Orthorhombic SrCa3Au8Al4 from first principles

SrCa3Au8Al4 was modelled from CaCu2Al (P63/mmc) by replacing Cu by Au, then replacing 25% of the Ca by Sr in an ordered pattern.

Structure relaxed by r2SCAN in the program VASP. Relaxed separately: PBEsol (VASP) and the machine-learned potential PET-OMat-S.

Computing times, on virtual CPUs of a shared Intel Xeon server
Method | k-points | One run
r2SCAN (VASP) | 8×8×8 | 4.2 min on 16 CPUs
PBEsol (VASP) | 8×8×8 | 2.9 min on 12 CPUs
PET-OMat-S | n/a | under 1 s on 1 CPU
One run is the wall time to compute the 16-atom cell from scratch, at fixed geometry with those k-points, plus any analysis of its bands, orbitals and charges, which differs between methods.

The density of states is a broadened average over interpolated bands, and can be 20% or more from the value at the Fermi level itself.

data_SrCa3Au8Al4
_symmetry_space_group_name_H-M 'Imm2'
_symmetry_Int_Tables_number 44
_cell_length_a 4.457
_cell_length_b 20.169
_cell_length_c 7.727
_cell_angle_alpha 90
_cell_angle_beta 90
_cell_angle_gamma 90
loop_
_atom_site_label
_atom_site_fract_x
_atom_site_fract_y
_atom_site_fract_z
Al1 0 0.3723 0.0014
Al2 0 0.1278 0.9987
Sr1 0.5 0 0.1705
Ca1 0 0 0.6647
Ca2 0 0.2512 0.333
Au1 0 0.3384 0.6647
Au2 0 0.1604 0.6685
Au3 0 0.0984 0.3356
Au4 0 0.4071 0.3306

Property | r2SCAN | PBEsol | PET-OMat-S
Formation energy (eV/atom) | −0.701 | −0.655 | −0.664
Volume per atom (Å³) | 21.71 | 20.89 | 22.27
Bulk modulus (GPa) | n/a | n/a | 49
Density of states within 0.4 eV of E_F (states/eV per atom) | 0.38 | 0.40 | n/a

It has no band gap in r2SCAN, and the states at the Fermi level are mainly Au p and Au d.

At 0 K, PET-OMat-S finds no imaginary vibration in a supercell of 64 atoms. Its r2SCAN energy of mixing from CaAu2Al and SrAu2Al in the P63/mmc structure is +10 meV/atom.